Monoclinic W2GeSi3 from first principles

The starting structure is that of WSi2 (I4/mmm), with 1/4 of the Si replaced by Ge in one ordered arrangement.

Structure relaxed by PBEsol in the program GPAW. Also run on that structure: r2SCAN (VASP). Relaxed separately: the machine-learned potential SevenNet-0.

Computing times, on virtual CPUs of a shared server
Method | k-points | One run
PBEsol (GPAW) | 6×6×9 | 2.9 min on 8 CPUs
r2SCAN (VASP) | 6×6×9 | not given
SevenNet-0 | n/a | under 1 s on 1 CPU
One run is the wall time to compute the 12-atom cell from scratch, at fixed geometry with those k-points, plus any analysis of its bands, orbitals and charges, which differs between methods.

The density of states is a broadened average over interpolated bands, and can be 20% or more from the value at the Fermi level itself.

Property | PBEsol | SevenNet-0 | r2SCAN
Formation energy (eV/atom) | −0.321 | −0.297 | n/a
Volume per atom (Å³) | 13.79 | 14.14 | n/a
Bulk modulus (GPa) | n/a | 191 | n/a
Density of states within 0.4 eV of E_F (states/eV per atom) | 0.16 | n/a | 0.12

It has no band gap in PBEsol, and the states at the Fermi level are mainly W d.

At 0 K, SevenNet-0 finds no imaginary vibration in a supercell of 24 atoms.

data_W2GeSi3
_symmetry_space_group_name_H-M 'C2/m'
_symmetry_Int_Tables_number 12
_cell_length_a 9.141
_cell_length_b 9.146
_cell_length_c 4.569
_cell_angle_alpha 90
_cell_angle_beta 119.95
_cell_angle_gamma 90
loop_
_atom_site_label
_atom_site_fract_x
_atom_site_fract_y
_atom_site_fract_z
Si1 0.3345 0 0.3388
Si2 0.4182 0.2482 0.1638
Ge1 0.1683 0 0.6701
W1 0 0 0
W2 0.25 0.25 0.5
W3 0 0.5 0